Relaxed structures: Ta2NbMoP4

Biaxial strain was applied to Ta2NbMoP4 in the (0001) plane. Positive strain is tensile. The atoms and the rest of the lattice relaxed, so that the only stress is the imposed one.

Ta2NbMoP4 (P3m1), relaxed in AM05 (VASP):
{"group": "P3m1", "cell": {"a": 3.257, "c": 13.103}, "sites": [["Mo", "1a", 0, 0, 0.25], ["Nb", "1a", 0, 0, 0.4961], ["P", "1b", "1/3", "2/3", 0.1304], ["P", "1b", "1/3", "2/3", 0.3698], ["P", "1b", "1/3", "2/3", 0.6228], ["P", "1b", "1/3", "2/3", 0.877], ["Ta", "1a", 0, 0, 0.0038], ["Ta", "1a", 0, 0, 0.7501]]}

Ta2NbMoP4 (P3m1), relaxed in WC (SIESTA):
{"group": "P3m1", "cell": {"a": 3.277, "c": 13.141}, "sites": [["Mo", "1a", 0, 0, 0.2498], ["Nb", "1a", 0, 0, 0.4964], ["P", "1b", "1/3", "2/3", 0.1296], ["P", "1b", "1/3", "2/3", 0.3699], ["P", "1b", "1/3", "2/3", 0.6235], ["P", "1b", "1/3", "2/3", 0.877], ["Ta", "1a", 0, 0, 0.0036], ["Ta", "1a", 0, 0, 0.7503]]}

Ta2NbMoP4 (P3m1), +1.5% biaxial strain in the (0001) plane, relaxed in r2SCAN (VASP):
{"group": "P3m1", "cell": {"a": 3.353, "c": 12.977}, "sites": [["Mo", "1a", 0, 0, 0.2498], ["Nb", "1a", 0, 0, 0.4962], ["P", "1b", "1/3", "2/3", 0.13], ["P", "1b", "1/3", "2/3", 0.3696], ["P", "1b", "1/3", "2/3", 0.6234], ["P", "1b", "1/3", "2/3", 0.877], ["Ta", "1a", 0, 0, 0.0037], ["Ta", "1a", 0, 0, 0.7502]]}

Ta2NbMoP4 (P3m1), +1.5% biaxial strain in the (0001) plane, relaxed in PBEsol (GPAW):
{"group": "P3m1", "cell": {"a": 3.319, "c": 12.97}, "sites": [["Mo", "1a", 0, 0, 0.25], ["Nb", "1a", 0, 0, 0.4961], ["P", "1b", "1/3", "2/3", 0.1305], ["P", "1b", "1/3", "2/3", 0.37], ["P", "1b", "1/3", "2/3", 0.6227], ["P", "1b", "1/3", "2/3", 0.877], ["Ta", "1a", 0, 0, 0.0039], ["Ta", "1a", 0, 0, 0.75]]}

Ta2NbMoP4 (P3m1), +1.5% biaxial strain in the (0001) plane, relaxed in AM05 (VASP):
{"group": "P3m1", "cell": {"a": 3.306, "c": 12.953}, "sites": [["Mo", "1a", 0, 0, 0.25], ["Nb", "1a", 0, 0, 0.4961], ["P", "1b", "1/3", "2/3", 0.1304], ["P", "1b", "1/3", "2/3", 0.3698], ["P", "1b", "1/3", "2/3", 0.6228], ["P", "1b", "1/3", "2/3", 0.877], ["Ta", "1a", 0, 0, 0.0038], ["Ta", "1a", 0, 0, 0.7501]]}

Ta2NbMoP4 (P3m1), +1.5% biaxial strain in the (0001) plane, relaxed in WC (SIESTA):
{"group": "P3m1", "cell": {"a": 3.327, "c": 12.991}, "sites": [["Mo", "1a", 0, 0, 0.2498], ["Nb", "1a", 0, 0, 0.4964], ["P", "1b", "1/3", "2/3", 0.1296], ["P", "1b", "1/3", "2/3", 0.3699], ["P", "1b", "1/3", "2/3", 0.6235], ["P", "1b", "1/3", "2/3", 0.877], ["Ta", "1a", 0, 0, 0.0036], ["Ta", "1a", 0, 0, 0.7503]]}

Ta2NbMoP4 (P3m1), +3% biaxial strain in the (0001) plane, relaxed in r2SCAN (VASP):
{"group": "P3m1", "cell": {"a": 3.402, "c": 12.843}, "sites": [["Mo", "1a", 0, 0, 0.2498], ["Nb", "1a", 0, 0, 0.4962], ["P", "1b", "1/3", "2/3", 0.1299], ["P", "1b", "1/3", "2/3", 0.3696], ["P", "1b", "1/3", "2/3", 0.6234], ["P", "1b", "1/3", "2/3", 0.877], ["Ta", "1a", 0, 0, 0.0037], ["Ta", "1a", 0, 0, 0.7503]]}

Ta2NbMoP4 (P3m1), +3% biaxial strain in the (0001) plane, relaxed in PBEsol (GPAW):
{"group": "P3m1", "cell": {"a": 3.368, "c": 12.83}, "sites": [["Mo", "1a", 0, 0, 0.25], ["Nb", "1a", 0, 0, 0.4961], ["P", "1b", "1/3", "2/3", 0.1304], ["P", "1b", "1/3", "2/3", 0.37], ["P", "1b", "1/3", "2/3", 0.6227], ["P", "1b", "1/3", "2/3", 0.8769], ["Ta", "1a", 0, 0, 0.0039], ["Ta", "1a", 0, 0, 0.75]]}

Ta2NbMoP4 (P3m1), +3% biaxial strain in the (0001) plane, relaxed in AM05 (VASP):
{"group": "P3m1", "cell": {"a": 3.355, "c": 12.814}, "sites": [["Mo", "1a", 0, 0, 0.2499], ["Nb", "1a", 0, 0, 0.4961], ["P", "1b", "1/3", "2/3", 0.1303], ["P", "1b", "1/3", "2/3", 0.3698], ["P", "1b", "1/3", "2/3", 0.6229], ["P", "1b", "1/3", "2/3", 0.877], ["Ta", "1a", 0, 0, 0.0038], ["Ta", "1a", 0, 0, 0.7501]]}

Ta2NbMoP4 (P3m1), +3% biaxial strain in the (0001) plane, relaxed in WC (SIESTA):
{"group": "P3m1", "cell": {"a": 3.376, "c": 12.851}, "sites": [["Mo", "1a", 0, 0, 0.2498], ["Nb", "1a", 0, 0, 0.4963], ["P", "1b", "1/3", "2/3", 0.1295], ["P", "1b", "1/3", "2/3", 0.37], ["P", "1b", "1/3", "2/3", 0.6236], ["P", "1b", "1/3", "2/3", 0.8769], ["Ta", "1a", 0, 0, 0.0036], ["Ta", "1a", 0, 0, 0.7503]]}

Ta2NbMoP4 (P3m1), +4.5% biaxial strain in the (0001) plane, relaxed in r2SCAN (VASP):
{"group": "P3m1", "cell": {"a": 3.452, "c": 12.716}, "sites": [["Mo", "1a", 0, 0, 0.2497], ["Nb", "1a", 0, 0, 0.4962], ["P", "1b", "1/3", "2/3", 0.1298], ["P", "1b", "1/3", "2/3", 0.3697], ["P", "1b", "1/3", "2/3", 0.6235], ["P", "1b", "1/3", "2/3", 0.877], ["Ta", "1a", 0, 0, 0.0037], ["Ta", "1a", 0, 0, 0.7503]]}

Ta2NbMoP4 (P3m1), +4.5% biaxial strain in the (0001) plane, relaxed in PBEsol (GPAW):
{"group": "P3m1", "cell": {"a": 3.417, "c": 12.691}, "sites": [["Mo", "1a", 0, 0, 0.25], ["Nb", "1a", 0, 0, 0.4961], ["P", "1b", "1/3", "2/3", 0.1303], ["P", "1b", "1/3", "2/3", 0.37], ["P", "1b", "1/3", "2/3", 0.6228], ["P", "1b", "1/3", "2/3", 0.8769], ["Ta", "1a", 0, 0, 0.0038], ["Ta", "1a", 0, 0, 0.75]]}

Ta2NbMoP4 (P3m1), +4.5% biaxial strain in the (0001) plane, relaxed in AM05 (VASP):
{"group": "P3m1", "cell": {"a": 3.404, "c": 12.674}, "sites": [["Mo", "1a", 0, 0, 0.2499], ["Nb", "1a", 0, 0, 0.4961], ["P", "1b", "1/3", "2/3", 0.1302], ["P", "1b", "1/3", "2/3", 0.3699], ["P", "1b", "1/3", "2/3", 0.623], ["P", "1b", "1/3", "2/3", 0.877], ["Ta", "1a", 0, 0, 0.0038], ["Ta", "1a", 0, 0, 0.7501]]}

Ta2NbMoP4 (P3m1), +4.5% biaxial strain in the (0001) plane, relaxed in WC (SIESTA):
{"group": "P3m1", "cell": {"a": 3.425, "c": 12.713}, "sites": [["Mo", "1a", 0, 0, 0.2498], ["Nb", "1a", 0, 0, 0.4964], ["P", "1b", "1/3", "2/3", 0.1294], ["P", "1b", "1/3", "2/3", 0.37], ["P", "1b", "1/3", "2/3", 0.6237], ["P", "1b", "1/3", "2/3", 0.8769], ["Ta", "1a", 0, 0, 0.0036], ["Ta", "1a", 0, 0, 0.7503]]}

Ta2NbMoP4 (P3m1), +4.5% biaxial strain in the (0001) plane, other dimensions held, relaxed in r2SCAN (VASP):
{"group": "P3m1", "cell": {"a": 3.452, "c": 13.113}, "sites": [["Mo", "1a", 0, 0, 0.2497], ["Nb", "1a", 0, 0, 0.4962], ["P", "1b", "1/3", "2/3", 0.1297], ["P", "1b", "1/3", "2/3", 0.3693], ["P", "1b", "1/3", "2/3", 0.6238], ["P", "1b", "1/3", "2/3", 0.8771], ["Ta", "1a", 0, 0, 0.0038], ["Ta", "1a", 0, 0, 0.7504]]}

Ta2NbMoP4 (P3m1), +4.5% biaxial strain in the (0001) plane, other dimensions held, relaxed in PBEsol (GPAW):
{"group": "P3m1", "cell": {"a": 3.417, "c": 13.12}, "sites": [["Mo", "1a", 0, 0, 0.2499], ["Nb", "1a", 0, 0, 0.496], ["P", "1b", "1/3", "2/3", 0.1303], ["P", "1b", "1/3", "2/3", 0.3697], ["P", "1b", "1/3", "2/3", 0.623], ["P", "1b", "1/3", "2/3", 0.877], ["Ta", "1a", 0, 0, 0.0039], ["Ta", "1a", 0, 0, 0.7501]]}

Ta2NbMoP4 (P3m1), +4.5% biaxial strain in the (0001) plane, other dimensions held, relaxed in AM05 (VASP):
{"group": "P3m1", "cell": {"a": 3.404, "c": 13.103}, "sites": [["Mo", "1a", 0, 0, 0.2498], ["Nb", "1a", 0, 0, 0.496], ["P", "1b", "1/3", "2/3", 0.1302], ["P", "1b", "1/3", "2/3", 0.3695], ["P", "1b", "1/3", "2/3", 0.6232], ["P", "1b", "1/3", "2/3", 0.8771], ["Ta", "1a", 0, 0, 0.0039], ["Ta", "1a", 0, 0, 0.7502]]}

Ta2NbMoP4 (P3m1), +4.5% biaxial strain in the (0001) plane, other dimensions held, relaxed in WC (SIESTA):
{"group": "P3m1", "cell": {"a": 3.425, "c": 13.139}, "sites": [["Mo", "1a", 0, 0, 0.2497], ["Nb", "1a", 0, 0, 0.4963], ["P", "1b", "1/3", "2/3", 0.1293], ["P", "1b", "1/3", "2/3", 0.3697], ["P", "1b", "1/3", "2/3", 0.624], ["P", "1b", "1/3", "2/3", 0.877], ["Ta", "1a", 0, 0, 0.0037], ["Ta", "1a", 0, 0, 0.7504]]}
